Relaxed structures: Nb4Mo3Pt

In Nb4Mo3Pt, a fraction x of the Nb atoms was replaced by Ta. Every composition used one cell of 8 atoms with 4 of these sites, and the atoms and the lattice relaxed.

Nb4Mo3Pt (Pmmm), relaxed in r2SCAN+D3(BJ)-ATM (our DFT code):
{"group": "Pmmm", "cell": {"a": 3.251, "b": 4.542, "c": 8.965}, "sites": [["Mo", "1f", 0.5, 0.5, 0], ["Mo", "2s", 0.5, 0, 0.2565], ["Nb", "1a", 0, 0, 0], ["Nb", "1c", 0, 0, 0.5], ["Nb", "2r", 0, 0.5, 0.2441], ["Pt", "1h", 0.5, 0.5, 0.5]]}

Nb4Mo3Pt (Pmmm), relaxed in SCAN+rVV10 (VASP):
{"group": "Pmmm", "cell": {"a": 3.241, "b": 4.523, "c": 8.966}, "sites": [["Mo", "1f", 0.5, 0.5, 0], ["Mo", "2s", 0.5, 0, 0.2574], ["Nb", "1a", 0, 0, 0], ["Nb", "1c", 0, 0, 0.5], ["Nb", "2r", 0, 0.5, 0.2458], ["Pt", "1h", 0.5, 0.5, 0.5]]}

TaNb3Mo3Pt (Pmmm), relaxed in PBEsol (our DFT code):
{"group": "Pmmm", "cell": {"a": 3.237, "b": 4.516, "c": 8.93}, "sites": [["Mo", "1f", 0.5, 0.5, 0], ["Mo", "2s", 0.5, 0, 0.2563], ["Nb", "1c", 0, 0, 0.5], ["Nb", "2r", 0, 0.5, 0.2439], ["Pt", "1h", 0.5, 0.5, 0.5], ["Ta", "1a", 0, 0, 0]]}

TaNb3Mo3Pt (Pmmm), relaxed in r2SCAN+D3(BJ)-ATM (our DFT code):
{"group": "Pmmm", "cell": {"a": 3.251, "b": 4.538, "c": 8.97}, "sites": [["Mo", "1f", 0.5, 0.5, 0], ["Mo", "2s", 0.5, 0, 0.2566], ["Nb", "1c", 0, 0, 0.5], ["Nb", "2r", 0, 0.5, 0.2436], ["Pt", "1h", 0.5, 0.5, 0.5], ["Ta", "1a", 0, 0, 0]]}

TaNb3Mo3Pt (Pmmm), relaxed in HSE06 (our DFT code):
{"group": "Pmmm", "cell": {"a": 3.243, "b": 4.553, "c": 8.929}, "sites": [["Mo", "1f", 0.5, 0.5, 0], ["Mo", "2s", 0.5, 0, 0.2573], ["Nb", "1c", 0, 0, 0.5], ["Nb", "2r", 0, 0.5, 0.2424], ["Pt", "1h", 0.5, 0.5, 0.5], ["Ta", "1a", 0, 0, 0]]}

Ta2Nb2Mo3Pt (Pmmm), relaxed in PBEsol (our DFT code):
{"group": "Pmmm", "cell": {"a": 3.237, "b": 4.498, "c": 8.966}, "sites": [["Mo", "1f", 0.5, 0.5, 0], ["Mo", "2s", 0.5, 0, 0.2561], ["Nb", "2r", 0, 0.5, 0.2435], ["Pt", "1h", 0.5, 0.5, 0.5], ["Ta", "1a", 0, 0, 0], ["Ta", "1c", 0, 0, 0.5]]}

Ta2Nb2Mo3Pt (Pmmm), relaxed in r2SCAN+D3(BJ)-ATM (our DFT code):
{"group": "Pmmm", "cell": {"a": 3.25, "b": 4.518, "c": 9.006}, "sites": [["Mo", "1f", 0.5, 0.5, 0], ["Mo", "2s", 0.5, 0, 0.2566], ["Nb", "2r", 0, 0.5, 0.2432], ["Pt", "1h", 0.5, 0.5, 0.5], ["Ta", "1a", 0, 0, 0], ["Ta", "1c", 0, 0, 0.5]]}

Ta2Nb2Mo3Pt (Pmmm), relaxed in SCAN+rVV10 (VASP):
{"group": "Pmmm", "cell": {"a": 3.236, "b": 4.5, "c": 8.982}, "sites": [["Mo", "1f", 0.5, 0.5, 0], ["Mo", "2s", 0.5, 0, 0.2575], ["Nb", "2r", 0, 0.5, 0.245], ["Pt", "1h", 0.5, 0.5, 0.5], ["Ta", "1a", 0, 0, 0], ["Ta", "1c", 0, 0, 0.5]]}

Ta2Nb2Mo3Pt (Pmmm), relaxed in HSEsol (our DFT code):
{"group": "Pmmm", "cell": {"a": 3.223, "b": 4.5, "c": 8.923}, "sites": [["Mo", "1f", 0.5, 0.5, 0], ["Mo", "2s", 0.5, 0, 0.2569], ["Nb", "2r", 0, 0.5, 0.2421], ["Pt", "1h", 0.5, 0.5, 0.5], ["Ta", "1a", 0, 0, 0], ["Ta", "1c", 0, 0, 0.5]]}

Ta2Nb2Mo3Pt (Pmmm), relaxed in HSE06 (our DFT code):
{"group": "Pmmm", "cell": {"a": 3.244, "b": 4.528, "c": 8.984}, "sites": [["Mo", "1f", 0.5, 0.5, 0], ["Mo", "2s", 0.5, 0, 0.2569], ["Nb", "2r", 0, 0.5, 0.2419], ["Pt", "1h", 0.5, 0.5, 0.5], ["Ta", "1a", 0, 0, 0], ["Ta", "1c", 0, 0, 0.5]]}

Ta3NbMo3Pt (Pmmm), relaxed in PBEsol (our DFT code):
{"group": "Pmmm", "cell": {"a": 3.239, "b": 4.511, "c": 8.939}, "sites": [["Mo", "1f", 0.5, 0.5, 0], ["Mo", "2s", 0.5, 0, 0.2564], ["Nb", "1a", 0, 0, 0], ["Pt", "1h", 0.5, 0.5, 0.5], ["Ta", "1c", 0, 0, 0.5], ["Ta", "2r", 0, 0.5, 0.245]]}

Ta3NbMo3Pt (Pmmm), relaxed in r2SCAN+D3(BJ)-ATM (our DFT code):
{"group": "Pmmm", "cell": {"a": 3.25, "b": 4.53, "c": 8.976}, "sites": [["Mo", "1f", 0.5, 0.5, 0], ["Mo", "2s", 0.5, 0, 0.257], ["Nb", "1a", 0, 0, 0], ["Pt", "1h", 0.5, 0.5, 0.5], ["Ta", "1c", 0, 0, 0.5], ["Ta", "2r", 0, 0.5, 0.245]]}

Ta3NbMo3Pt (Pmmm), relaxed in HSE06 (our DFT code):
{"group": "Pmmm", "cell": {"a": 3.244, "b": 4.541, "c": 8.969}, "sites": [["Mo", "1f", 0.5, 0.5, 0], ["Mo", "2s", 0.5, 0, 0.2572], ["Nb", "1a", 0, 0, 0], ["Pt", "1h", 0.5, 0.5, 0.5], ["Ta", "1c", 0, 0, 0.5], ["Ta", "2r", 0, 0.5, 0.2434]]}

Ta4Mo3Pt (Pmmm), relaxed in PBEsol (our DFT code):
{"group": "Pmmm", "cell": {"a": 3.24, "b": 4.507, "c": 8.941}, "sites": [["Mo", "1f", 0.5, 0.5, 0], ["Mo", "2s", 0.5, 0, 0.2567], ["Pt", "1h", 0.5, 0.5, 0.5], ["Ta", "1a", 0, 0, 0], ["Ta", "1c", 0, 0, 0.5], ["Ta", "2r", 0, 0.5, 0.2445]]}

Ta4Mo3Pt (Pmmm), relaxed in r2SCAN+D3(BJ)-ATM (our DFT code):
{"group": "Pmmm", "cell": {"a": 3.25, "b": 4.526, "c": 8.975}, "sites": [["Mo", "1f", 0.5, 0.5, 0], ["Mo", "2s", 0.5, 0, 0.2571], ["Pt", "1h", 0.5, 0.5, 0.5], ["Ta", "1a", 0, 0, 0], ["Ta", "1c", 0, 0, 0.5], ["Ta", "2r", 0, 0.5, 0.2444]]}

Ta4Mo3Pt (Pmmm), relaxed in SCAN+rVV10 (VASP):
{"group": "Pmmm", "cell": {"a": 3.232, "b": 4.504, "c": 8.942}, "sites": [["Mo", "1f", 0.5, 0.5, 0], ["Mo", "2s", 0.5, 0, 0.2577], ["Pt", "1h", 0.5, 0.5, 0.5], ["Ta", "1a", 0, 0, 0], ["Ta", "1c", 0, 0, 0.5], ["Ta", "2r", 0, 0.5, 0.2456]]}

Ta4Mo3Pt (Pmmm), relaxed in HSE06 (our DFT code):
{"group": "Pmmm", "cell": {"a": 3.247, "b": 4.535, "c": 8.979}, "sites": [["Mo", "1f", 0.5, 0.5, 0], ["Mo", "2s", 0.5, 0, 0.2577], ["Pt", "1h", 0.5, 0.5, 0.5], ["Ta", "1a", 0, 0, 0], ["Ta", "1c", 0, 0, 0.5], ["Ta", "2r", 0, 0.5, 0.243]]}
